Magnetic moments of Rb2VF5 (Cmcm)

The starting structure is that of K2SbF5 (Cmcm), with Sb replaced by V, and K replaced by Rb.

VASP relaxed the atoms and the lattice in PBE+U, with PBE PAW potentials (F, V_pv, Rb_sv), a 520 eV cutoff, Gaussian smearing of 0.05 eV, U = 3.25 eV on V d and 4×4×4 k-points along the computed cell's own vectors. r2SCAN was run once at that geometry, with no U, from the same starting spins. The spins are collinear and spin–orbit coupling is left out, so no moment has an orbital part. An atom's moment is the part within a sphere round it, so the atoms' moments needn't add up to the cell's. In a test, such moments on V to Ni lay typically 0.2 to 0.4 μB from measured ordered moments. In a test, a search of spin orders like the one below ended with antiparallel spins for three in four known antiferromagnets, and with parallel ones for seven in eight ferromagnets.

Computing times, on virtual CPUs of a shared Intel Xeon server
Method | k-points | Work | Runs | Total CPU time
PBE+U (VASP) | 4×4×4 | 1 cell of 16 atoms, relaxed | 4 | 83 min
r2SCAN (VASP) | 4×4×4 | 1 cell of 16 atoms, fixed geometry | 1 | 68 min
A total includes any relaxation, mostly from another method's geometry, and further runs for band edges, spin states, other properties or references, whose cells and meshes can differ.

The PBE+U formation energy is against the pure elements, each relaxed by the same method but with no U on V. It includes the fitted corrections of Wang et al. (2021) that the Materials Project uses: −0.462 eV for each F and −1.700 eV for each V. In a test on known compounds, such values lay typically 0.05 eV per atom from measured enthalpies, and over 0.18 in one case of ten. It doesn't show whether the crystal is stable against other compounds.

The crystal is orthorhombic (Cmcm). Its 16-atom cell in JSON:
{"lattice_angstrom": [[3.1454, -7.3273, 0.0], [3.1454, 7.3273, 0.0], [0.0, 0.0, 6.7163]], "species": ["F", "F", "F", "F", "F", "F", "F", "F", "F", "F", "V", "V", "Rb", "Rb", "Rb", "Rb"], "fractional": [[0.1102, 0.3267, 0.4513], [0.3267, 0.1102, 0.5487], [0.8898, 0.6733, 0.9513], [0.6733, 0.8898, 0.0487], [0.8898, 0.6733, 0.5487], [0.6733, 0.8898, 0.4513], [0.2518, 0.7482, 0.75], [0.7482, 0.2518, 0.25], [0.3267, 0.1102, 0.9513], [0.1102, 0.3267, 0.0487], [0.881, 0.119, 0.25], [0.119, 0.881, 0.75], [0.2451, 0.7549, 0.25], [0.7549, 0.2451, 0.75], [0.4462, 0.5538, 0.75], [0.5538, 0.4462, 0.25]]}

Spin moments in μB, in the same order of atoms:
PBE+U: 0.00 0.00 0.00 0.00 0.00 0.00 0.02 0.02 0.00 0.00 1.89 1.89 0.00 0.00 0.00 0.00
r2SCAN: 0.00 0.00 0.00 0.00 0.00 0.00 0.03 0.03 0.00 0.00 1.84 1.84 0.00 0.00 0.00 0.00

Property | Method and value
Net spin moment of the 16-atom cell | PBE+U gives 4.00 μB, r2SCAN gives 4.00 μB
Formation energy | PBE+U gives −3.122 eV/atom
Volume | PBE+U gives 19.35 Å³ per atom

In PBE+U the state given has parallel spins, and a gap at the computed k-points. Its spins started with sizes of 3 μB on V. The crystal was first relaxed from a start with parallel spins, and one other pattern of signs was then tried at that geometry. The first state is the one given. The other had antiparallel spins that cancel, and lay within 1 meV per atom of V of it, above or below. So small a difference leaves the true order open. The relaxation kept the symmetry of the atoms and their starting spins. Any distortions of under 0.02 Å were then averaged out.